Relaxed structures: AgCuZnSnTe4

The Zn and Sn atoms of AgCuZnSnTe4 were arranged in different patterns on the sites that they share. All patterns used one cell of 16 atoms with 4 of these sites, and the atoms and the lattice relaxed.

AgCuZnSnTe4 (C2), relaxed in r2SCAN (VASP):
{"group": "C2", "cell": {"a": 8.814, "b": 12.493, "c": 6.235, "beta": 134.98}, "sites": [["Ag", "2a", 0, 0.0002, 0], ["Cu", "2a", 0, 0.4996, 0], ["Sn", "2b", 0, 0.75, 0.5], ["Te", "4c", 0.227, 0.3806, 0.4736], ["Te", "4c", 0.2463, 0.6194, 0.0196], ["Zn", "2b", 0, 0.2501, 0.5]]}

AgCuZnSnTe4 (C2), relaxed in PBEsol (VASP):
{"group": "C2", "cell": {"a": 8.756, "b": 12.327, "c": 6.193, "beta": 134.98}, "sites": [["Ag", "2a", 0, 0, 0], ["Cu", "2a", 0, 0.5, 0], ["Sn", "2b", 0, 0.75, 0.5], ["Te", "4c", 0.226, 0.3824, 0.4748], ["Te", "4c", 0.2487, 0.6176, 0.0226], ["Zn", "2b", 0, 0.25, 0.5]]}

AgCuZnSnTe4 (Aem2), relaxed in PBEsol (VASP):
{"group": "Aem2", "cell": {"a": 8.786, "b": 8.809, "c": 12.239}, "sites": [["Ag", "4c", 0.2412, 0.25, 0.7501], ["Cu", "4c", 0.2416, 0.25, 0.2505], ["Sn", "4b", 0.5, 0, 0.0076], ["Te", "4c", 0.0125, 0.25, 0.3757], ["Te", "4c", 0.4874, 0.25, 0.3592], ["Te", "8d", 0.2338, 0.0129, 0.1332], ["Zn", "4a", 0, 0, 0.4905]]}

AgCuZnSnTe4 (Ama2), relaxed in PBEsol (VASP):
{"group": "Ama2", "cell": {"a": 8.799, "b": 8.747, "c": 12.276}, "sites": [["Ag", "4b", 0.25, 0.2352, 0.7521], ["Cu", "4b", 0.25, 0.2564, 0.2495], ["Sn", "4a", 0, 0, 0.9905], ["Te", "4b", 0.25, 0.0091, 0.1399], ["Te", "4b", 0.25, 0.4851, 0.124], ["Te", "8c", 0.0132, 0.2304, 0.3664], ["Zn", "4a", 0, 0, 0.5112]]}
